Relaxed structures: Si5C3Ge2

One point defect at a time was put into Si5C3Ge2: C vacancy (site 3 of 3); C-on-Si antisite (site 5 of 5). The perfect cell has 30 atoms. Its lattice was held, and the atoms relaxed.

Si5C3Ge2 (R3m), relaxed in LDA (VASP):
{"group": "R3m", "cell": {"a": 3.322, "c": 44.425}, "sites": [["C", "3a", 0, 0, 0.0962], ["C", "3a", 0, 0, 0.3108], ["C", "3a", 0, 0, 0.3462], ["Ge", "3a", 0, 0, 0.7479], ["Ge", "3a", 0, 0, 0.9616], ["Si", "3a", 0, 0, 0.1384], ["Si", "3a", 0, 0, 0.4976], ["Si", "3a", 0, 0, 0.5492], ["Si", "3a", 0, 0, 0.6938], ["Si", "3a", 0, 0, 0.9082]]}

A neutral C-on-Si antisite (site 5 of 5) in Si5C3Ge2 (R3m), 30-atom cell, relaxed in LDA (VASP):
30
Lattice="4.9834 2.8772 0 -4.9834 2.8772 0 -1.6611 0.9591 14.8082" pbc="T T T"
C -1.609 0.99 0.911
C -0.001 3.776 0.911
C -3.375 3.867 0.91
Ge -1.675 2.885 1.631
Ge 1.674 2.885 1.633
Ge 0 5.74 1.633
Si -1.684 2.89 4.044
Si 1.691 2.891 4.042
Si 0.003 5.721 4.042
Si -3.318 1.917 5.249
Si 0.003 1.916 5.174
Si -1.658 4.792 5.249
Si 0.042 1.894 7.51
Si -1.663 4.849 7.559
Si 1.613 4.77 7.559
Si -1.651 1.032 8.727
Si -3.284 3.814 8.726
Si -0.058 3.791 8.727
C -1.66 0.994 10.619
C -3.296 3.821 10.619
C -0.03 3.817 10.619
Ge 1.662 2.878 11.211
Ge -0.001 5.754 11.211
Ge -1.662 2.878 11.451
Si -4.983 2.876 13.554
Si 1.662 2.877 13.554
C -1.661 2.877 13.654
C -3.127 2.031 14.167
C -0.195 2.031 14.167
C -1.661 4.57 14.167
